Crystal record: LaCo3Si2 (P6/mmm)

LaCo3Si2 was built from LaOs3Si2 (P63/m; itself made from LaRu3Si2 by substitution) by replacing Os by Co.

VASP relaxed the cell in PBEsol, with PBE PAW potentials (Si, Co, La), a 500 eV cutoff, Gaussian smearing of 0.1 eV. A copy was also relaxed with the machine-learned potential SevenNet-l3i5 and PBE (GPAW).

Computing times, on virtual CPUs of a shared server
Method | k-points | One run
PBEsol (VASP) | 7×7×9 | not given
PBE (GPAW) | 7×7×9 | 2 min on 2 CPUs
LAK (VASP) | 7×7×9 | not given
SevenNet-l3i5 | n/a | under 1 s on 1 CPU
One run is the wall time to compute the 6-atom cell from scratch, at fixed geometry with those k-points, plus any analysis of its bands, orbitals and charges, which differs between methods.

A machine-learned potential finds that this structure, once disturbed, distorts and gains at least 17 meV per atom. The density of states is a broadened average over interpolated bands, and can be 20% or more from the value at the Fermi level itself. The orbitals' densities at the program's own Fermi level add up to more than the PBEsol density of states. Two such values in three are over 10% too low, and some by half. The properties listed below are for a state with no moment on Co.

The crystal is hexagonal (P6/mmm). Its primitive cell in POSCAR format:
LaCo3Si2
1.0
2.6394 0 4.5716
2.6394 0 -4.5716
0 3.4747 0
Si La Co
2 1 3
Direct
0.3333 0.6667 0
0.6667 0.3333 0
0 0 0
0.5 0 0.5
0.5 0.5 0.5
0 0.5 0.5

Property | PBEsol | SevenNet-l3i5 | PBE
Formation energy (eV/atom) | −0.671 | −0.660 | n/a
Volume per atom (Å³) | 13.98 | 14.60 | 14.59
Bulk modulus (GPa) | n/a | 151 | n/a
Density of states at E_F (states/eV per atom) | 0.43 | n/a | 0.45
Highest phonon at Γ (cm⁻¹) | n/a | 376 | n/a

It has no band gap in PBEsol, and the states at the Fermi level are mainly Co d. With 10×10×13 k-points in place of 7×7×9, PBEsol gives a density of states at E_F of 0.47 states/eV per atom.

At 0 K, local-orbital WC in the program SIESTA finds no imaginary vibration at the zone centre, though SevenNet-l3i5 finds it unstable, with imaginary vibration in a supercell of 48 atoms (down to 25i cm⁻¹).